Relaxed structures: Mg7ZnO8

The amount of In in Mg7ZnO8 was varied, by putting it in place of one Mg atom (site 2 of 4) in cells of 48 and 16 atoms. In each cell the atoms and the lattice relaxed.

In substituting for Mg (site 2 of 4) in Mg7ZnO8 (R-3m), 4.76% In, spin-polarized, relaxed in r2SCAN (VASP):
48
Lattice="4.5065 -2.6018 0 0 5.2037 0 -1.502 0.8672 19.6098" pbc="T T T"
Zn 0.003 -0.002 0.032
Zn 3.007 -0.002 0.032
Zn 1.505 2.6 0.032
O 3.006 -1.735 1.294
O 1.503 0.866 1.294
O 0.001 3.469 1.294
Mg 1.503 -0.868 2.468
Mg 0.001 1.734 2.468
Mg 3.005 1.734 2.468
O 0 0 3.685
O 3.004 0 3.685
O 1.503 2.602 3.685
Mg 3.004 -1.734 4.882
Mg 1.502 0.867 4.882
Mg 0 3.469 4.882
O -0.001 1.739 6.098
O 3.007 1.733 6.098
O 1.498 4.335 6.098
Mg -0.001 0.004 7.294
Mg 3 -0.001 7.294
Mg 1.505 2.6 7.294
O 3.003 -1.734 8.499
O 1.501 0.868 8.499
O -0.001 3.47 8.541
Mg 1.503 -0.865 9.708
Mg -0.001 1.733 9.708
Mg 3.001 1.736 9.708
O 2.912 -0.052 10.931
O -0.001 0.106 10.931
O 1.593 2.55 10.931
Mg 3.003 -1.734 12.25
Mg 1.501 0.868 12.25
In -0.001 3.47 12.252
O 1.595 -0.813 13.563
O -0.001 1.627 13.563
O 2.91 1.789 13.563
Mg 0 0.003 14.793
Mg 3.001 -0.002 14.793
Mg 1.505 2.6 14.793
O 3.005 -1.735 15.996
O 1.502 0.867 15.996
O 0 3.469 15.953
Mg 1.507 -0.866 17.208
Mg 0.001 1.73 17.208
Mg 3.002 1.736 17.208
O 3.009 0.001 18.374
O 1.5 2.603 18.374
O 0.001 5.199 18.374

In substituting for Mg (site 2 of 4) in Mg7ZnO8 (R-3m), 4.76% In, spin-polarized, relaxed in PBEsol (VASP):
48
Lattice="4.5195 -2.6094 0 0 5.2187 0 -1.5064 0.8697 19.6481" pbc="T T T"
Zn 0 0 0.033
Zn 3.013 0 0.033
Zn 1.506 2.609 0.033
O 3.014 -1.739 1.288
O 1.507 0.869 1.288
O 0 3.479 1.288
Mg 1.507 -0.87 2.464
Mg 0 1.739 2.464
Mg 3.013 1.74 2.464
O 0 0 3.686
O 3.013 0 3.686
O 1.507 2.609 3.685
Mg 3.013 -1.74 4.886
Mg 1.507 0.87 4.886
Mg 0 3.479 4.886
O 0 1.743 6.107
O 3.016 1.738 6.107
O 1.503 4.347 6.107
Mg 0 0.004 7.306
Mg 3.01 -0.002 7.306
Mg 1.51 2.608 7.306
O 3.013 -1.74 8.518
O 1.506 0.87 8.518
O 0 3.479 8.556
Mg 1.508 -0.869 9.729
Mg 0 1.738 9.729
Mg 3.012 1.74 9.729
O 2.928 -0.049 10.959
O 0 0.098 10.959
O 1.591 2.561 10.959
Mg 3.013 -1.74 12.276
Mg 1.506 0.87 12.276
In 0 3.479 12.278
O 1.593 -0.82 13.587
O 0 1.64 13.587
O 2.927 1.789 13.587
Mg 0 0.002 14.825
Mg 3.011 -0.001 14.825
Mg 1.509 2.608 14.825
O 3.013 -1.74 16.029
O 1.507 0.87 16.029
O 0 3.479 15.99
Mg 1.51 -0.868 17.25
Mg 0 1.736 17.25
Mg 3.01 1.742 17.25
O 3.017 0.002 18.417
O 1.503 2.611 18.417
O 0 5.215 18.417

In substituting for Mg (site 2 of 4) in Mg7ZnO8 (R-3m), 14.3% In, spin-polarized, relaxed in r2SCAN (VASP):
16
Lattice="-3.0116 0 0 1.5058 -2.6081 0 1.5058 0.8694 20.1735" pbc="T T T"
Zn 0 0 0.106
O 0 -1.739 1.361
Mg -1.506 -0.869 2.538
O 0 0 3.744
Mg 0 -1.739 4.949
O -1.506 -0.869 6.154
Mg 0 0 7.358
O 0 -1.739 8.563
Mg -1.506 -0.869 9.769
O 0 0 10.931
In 0 -1.739 12.603
O 1.506 -0.869 14.274
Mg 0 0 15.436
O 0 -1.739 16.642
Mg 1.506 -0.869 17.848
O 0 0 19.025

In substituting for Mg (site 2 of 4) in Mg7ZnO8 (R-3m), 14.3% In, spin-polarized, relaxed in PBEsol (VASP):
16
Lattice="-3.0213 0 0 1.5106 -2.6165 0 1.5106 0.8722 20.1724" pbc="T T T"
Zn 0 0 0.101
O 0 -1.744 1.35
Mg -1.511 -0.872 2.529
O 0 0 3.74
Mg 0 -1.744 4.948
O -1.511 -0.872 6.157
Mg 0 0 7.365
O 0 -1.744 8.574
Mg -1.511 -0.872 9.784
O 0 0 10.95
In 0 -1.744 12.605
O 1.511 -0.872 14.26
Mg 0 0 15.425
O 0 -1.744 16.635
Mg 1.511 -0.872 17.846
O 0 0 19.025
